Relaxed structures: BaSrTi2O6

In BaSrTi2O6, every Ba atom was replaced by Mg, Ca or Pb. Each began in the structure of BaSrTi2O6, and the atoms and the lattice relaxed within its symmetry.

SrCaTi2O6 (I4mm), unstable to distortion according to a learned potential, relaxed in PBE (VASP) (doubtful):
{"group": "I4mm", "cell": {"a": 5.498, "c": 8.123}, "sites": [["Ca", "2a", 0, 0, 0.8314], ["O", "4b", 0, 0.5, 0.2737], ["O", "8c", 0.2465, 0.2465, 0.0197], ["Sr", "2a", 0, 0, 0.3022], ["Ti", "4b", 0, 0.5, 0.0501]]}

SrPbTi2O6 (I4mm), held on the lattice of BaSrTi2O6, relaxed in PBE (VASP):
{"group": "I4mm", "cell": {"a": 5.612, "c": 8.197}, "sites": [["O", "4b", 0, 0.5, 0.2717], ["O", "8c", 0.2475, 0.2475, 0.0213], ["Pb", "2a", 0, 0, 0.8215], ["Sr", "2a", 0, 0, 0.3066], ["Ti", "4b", 0, 0.5, 0.0517]]}
